Relaxed structures: CaGaN

In CaGaN, one N atom in 8 was replaced by C or O. All runs used one cell of 24 atoms, in which the atoms and the lattice relaxed.

C substituting for N in CaGaN (P4/nmm), 1 in 8, relaxed in PBEsol (Quantum ESPRESSO):
{"group": "I4mm", "cell": {"a": 7.085, "c": 15.046}, "sites": [["C", "2a", 0, 0, 0.5859], ["Ca", "2a", 0, 0, 0.4218], ["Ca", "2a", 0, 0, 0.9257], ["Ca", "4b", 0, 0.5, 0.4265], ["Ca", "8c", 0.2483, 0.2483, 0.0742], ["Ga", "2a", 0, 0, 0.2093], ["Ga", "2a", 0, 0, 0.7096], ["Ga", "4b", 0, 0.5, 0.2081], ["Ga", "8c", 0.2476, 0.2476, 0.7917], ["N", "2a", 0, 0, 0.0865], ["N", "4b", 0, 0.5, 0.0857], ["N", "8c", 0.2489, 0.2489, 0.9143]]}

O substituting for N in CaGaN (P4/nmm), 1 in 8, relaxed in PBEsol (Quantum ESPRESSO):
{"group": "I4mm", "cell": {"a": 7.062, "c": 14.841}, "sites": [["Ca", "2a", 0, 0, 0.4246], ["Ca", "2a", 0, 0, 0.9246], ["Ca", "4b", 0, 0.5, 0.4246], ["Ca", "8c", 0.247, 0.247, 0.0744], ["Ga", "2a", 0, 0, 0.2096], ["Ga", "2a", 0, 0, 0.7154], ["Ga", "4b", 0, 0.5, 0.2102], ["Ga", "8c", 0.2471, 0.2471, 0.2897], ["N", "2a", 0, 0, 0.0841], ["N", "4b", 0, 0.5, 0.0849], ["N", "8c", 0.2488, 0.2488, 0.415], ["O", "2a", 0, 0, 0.5863]]}
